Relaxed structures: WMo2Cr

Films of WMo2Cr with (110) faces were cut to different thicknesses. Each has the bulk's composition, and bare surfaces. The in-plane lattice was held at the bulk's, and all atoms relaxed.

WMo2Cr (P4/mmm), relaxed in r2SCAN+rVV10:
{"group": "P4/mmm", "cell": {"a": 3.082, "c": 6.154}, "sites": [["Cr", "1b", 0, 0, 0.5], ["Mo", "2h", 0.5, 0.5, 0.2597], ["W", "1a", 0, 0, 0]]}

The (110) surface of WMo2Cr (P4/mmm), 4.3 Å film, relaxed in r2SCAN:
8
Lattice="6.1662 0 0 0 4.37 0 0 0 15.1723" pbc="T T F"
Mo 1.591 0 6.553
Mo 4.576 0 6.553
W 0 2.185 6.604
Cr 3.083 2.185 6.72
Cr 3.083 0 8.452
W 0 0 8.568
Mo 1.591 2.185 8.619
Mo 4.576 2.185 8.619

The (110) surface of WMo2Cr (P4/mmm), 4.3 Å film, relaxed in PBEsol:
8
Lattice="6.1314 0 0 0 4.3431 0 0 0 15.1723" pbc="T T F"
Mo 1.581 0 6.561
Mo 4.55 0 6.561
W 0 2.172 6.601
Cr 3.066 2.172 6.722
Cr 3.066 0 8.45
W 0 0 8.571
Mo 1.581 2.172 8.611
Mo 4.55 2.172 8.611

The (110) surface of WMo2Cr (P4/mmm), 4.3 Å film, relaxed in r2SCAN+rVV10:
8
Lattice="6.1546 0 0 0 4.3593 0 0 0 15.1723" pbc="T T F"
Mo 1.588 0 6.551
Mo 4.567 0 6.551
W 0 2.18 6.603
Cr 3.077 2.18 6.719
Cr 3.077 0 8.453
W 0 0 8.569
Mo 1.588 2.18 8.621
Mo 4.567 2.18 8.621

The (110) surface of WMo2Cr (P4/mmm), 6.5 Å film, relaxed in r2SCAN:
12
Lattice="6.1662 0 0 0 4.37 0 0 0 17.3446" pbc="T T F"
Mo 1.602 0 6.538
Mo 4.565 0 6.538
W 0 2.185 6.541
Cr 3.083 2.185 6.68
W 0 0 8.672
Cr 3.083 0 8.672
Mo 1.589 2.185 8.672
Mo 4.577 2.185 8.672
Cr 3.083 2.185 10.665
Mo 1.602 0 10.807
Mo 4.565 0 10.807
W 0 2.185 10.804

The (110) surface of WMo2Cr (P4/mmm), 6.5 Å film, relaxed in PBEsol:
12
Lattice="6.1314 0 0 0 4.3431 0 0 0 17.3446" pbc="T T F"
W 0 2.172 6.548
Mo 1.593 0 6.555
Mo 4.539 0 6.555
Cr 3.066 2.172 6.688
W 0 0 8.672
Cr 3.066 0 8.672
Mo 1.58 2.172 8.672
Mo 4.551 2.172 8.672
Cr 3.066 2.172 10.657
Mo 1.593 0 10.79
Mo 4.539 0 10.79
W 0 2.172 10.796

The (110) surface of WMo2Cr (P4/mmm), 6.5 Å film, relaxed in r2SCAN+rVV10:
12
Lattice="6.1546 0 0 0 4.3593 0 0 0 17.3446" pbc="T T F"
Mo 1.599 0 6.537
Mo 4.556 0 6.537
W 0 2.18 6.542
Cr 3.077 2.18 6.682
W 0 0 8.672
Cr 3.077 0 8.672
Mo 1.586 2.18 8.672
Mo 4.569 2.18 8.672
Cr 3.077 2.18 10.663
Mo 1.599 0 10.807
Mo 4.556 0 10.807
W 0 2.18 10.802

The (110) surface of WMo2Cr (P4/mmm), 8.7 Å film, relaxed in r2SCAN:
16
Lattice="6.1662 0 0 0 4.37 0 0 0 19.5168" pbc="T T F"
Mo 1.599 0 6.516
Mo 4.568 0 6.516
W 0 2.185 6.526
Cr 3.083 2.185 6.712
W 0 0 8.647
Cr 3.083 0 8.665
Mo 1.59 2.185 8.658
Mo 4.576 2.185 8.658
Mo 1.59 0 10.858
Mo 4.576 0 10.858
W 0 2.185 10.87
Cr 3.083 2.185 10.851
Cr 3.083 0 12.805
W 0 0 12.991
Mo 1.599 2.185 13.001
Mo 4.568 2.185 13.001

The (110) surface of WMo2Cr (P4/mmm), 8.7 Å film, relaxed in PBEsol:
16
Lattice="6.1314 0 0 0 4.3431 0 0 0 19.5168" pbc="T T F"
Mo 1.589 0 6.538
Mo 4.542 0 6.538
W 0 2.172 6.543
Cr 3.066 2.172 6.732
W 0 0 8.657
Cr 3.066 0 8.677
Mo 1.58 2.172 8.667
Mo 4.551 2.172 8.667
Mo 1.58 0 10.85
Mo 4.551 0 10.85
Cr 3.066 2.172 10.839
W 0 2.172 10.86
Cr 3.066 0 12.785
W 0 0 12.974
Mo 1.589 2.172 12.979
Mo 4.542 2.172 12.979

The (110) surface of WMo2Cr (P4/mmm), 8.7 Å film, relaxed in r2SCAN+rVV10:
16
Lattice="6.1546 0 0 0 4.3593 0 0 0 19.5168" pbc="T T F"
Mo 1.596 0 6.519
Mo 4.558 0 6.519
W 0 2.18 6.53
Cr 3.077 2.18 6.715
W 0 0 8.649
Cr 3.077 0 8.669
Mo 1.587 2.18 8.662
Mo 4.567 2.18 8.662
Cr 3.077 2.18 10.848
Mo 1.587 0 10.855
Mo 4.567 0 10.855
W 0 2.18 10.867
Cr 3.077 0 12.801
W 0 0 12.987
Mo 1.596 2.18 12.998
Mo 4.558 2.18 12.998
